Relaxed structures: Pt2SSe2Te

One point defect at a time was put into Pt2SSe2Te: Se vacancy (site 1 of 2); Pt vacancy (next to 2 S, 3 Se and 1 Te); H interstitial. The perfect cell has 24 atoms. Its lattice was held, and the atoms relaxed.

Pt2SSe2Te (Pm), relaxed in PBE+D3(BJ) (VASP):
{"group": "Pm", "cell": {"a": 4.873, "b": 3.789, "c": 6.576, "beta": 91.06}, "sites": [["Pt", "1a", 0.99, 0, 0.9991], ["Pt", "1b", 0.9912, 0.5, 0.5005], ["S", "1b", 0.7664, 0.5, 0.8285], ["Se", "1a", 0.7149, 0, 0.3311], ["Se", "1b", 0.2414, 0.5, 0.1717], ["Te", "1a", 0.2961, 0, 0.6691]]}

A neutral Se vacancy (site 1 of 2) in Pt2SSe2Te (Pm), 24-atom cell, relaxed in PBE+D3(BJ) (VASP):
23
Lattice="-4.8178 0 -6.5267 4.9273 0 -6.6254 4.8726 -7.5788 -0.0494" pbc="T T T"
Se 1.257 -1.901 -12.05
Se 3.622 -7.543 -11.06
Se 3.622 -3.825 -11.06
Pt 4.89 -5.684 -9.99
Pt 0.03 -1.886 -9.865
Te 6.378 -7.537 -8.896
Te 1.509 -3.762 -8.668
S 3.741 -2.022 -7.797
S 3.799 -5.684 -7.726
S -1.132 -1.767 -7.748
Pt 4.875 -7.554 -6.653
Pt 4.875 -3.815 -6.653
Pt 9.747 -7.575 -6.635
Pt 0.002 -3.793 -6.536
Se 6.103 -5.684 -5.483
Se 1.202 -1.888 -5.474
Se 3.522 -7.566 -4.399
Se 3.522 -3.803 -4.399
Pt 4.89 -5.684 -3.288
Pt -0.025 -1.904 -3.289
Te 1.451 -3.832 -2.271
Te 1.455 -0.027 -2.092
S 3.848 -5.684 -1.075

A neutral Pt vacancy (next to 2 S, 3 Se and 1 Te) in Pt2SSe2Te (Pm), 24-atom cell, relaxed in PBE+D3(BJ) (VASP):
23
Lattice="-4.8178 0 -6.5267 4.9273 0 -6.6254 4.8726 -7.5788 -0.0494" pbc="T T T"
Se 1.239 -1.877 -12.043
Se 3.596 -3.777 -11.032
Se -1.457 0 -10.66
Pt 4.915 -5.695 -9.888
Pt 0.043 -1.884 -9.839
Te 1.548 -3.764 -8.773
Te 1.58 0 -8.736
S 3.763 -2.021 -7.817
S 3.815 -5.685 -7.741
S -1.058 -1.894 -7.691
Pt 0.027 -3.777 -6.592
Pt 4.899 -3.802 -6.641
Pt 0.035 0 -6.58
Se 1.184 -5.702 -5.467
Se 6.13 -5.678 -5.506
Se 1.258 -1.901 -5.457
Se 3.541 -3.801 -4.456
Se -1.399 0 -4.456
Pt 4.857 -5.679 -3.358
Pt -0.015 -1.9 -3.308
Te 1.493 -3.814 -2.197
Te 1.459 0 -2.208
S 3.708 -5.558 -1.241

A neutral H interstitial in Pt2SSe2Te (Pm), 24-atom cell, relaxed in PBE+D3(BJ) (VASP):
25
Lattice="-4.8178 0 -6.5267 4.9273 0 -6.6254 4.8726 -7.5788 -0.0494" pbc="T T T"
Se 1.221 -1.92 -12.092
Se 3.59 -3.864 -11.075
Se 3.636 -7.556 -11.022
Pt 4.956 -5.69 -9.91
Pt 0.047 -1.906 -9.884
Te 1.468 -3.87 -8.847
Te 1.543 -0.017 -8.772
S 3.563 -2.317 -7.968
S 3.77 -5.771 -7.783
S -1.069 -1.917 -7.725
H 3.928 -1.01 -7.197
Pt 4.823 -3.871 -6.673
Pt 0.067 -3.767 -6.597
Pt -0.002 -0.034 -6.607
Pt 0.104 -7.446 -6.497
Se 6.065 -5.722 -5.514
Se 1.252 -1.87 -5.458
Se 1.381 -5.53 -5.389
Se 3.515 -3.817 -4.439
Se -1.408 -0.095 -4.441
Pt 4.796 -5.76 -3.358
Pt -0.055 -1.979 -3.329
Te 1.487 -3.804 -2.179
Te 1.376 -0.064 -2.172
S 3.787 -5.663 -1.137
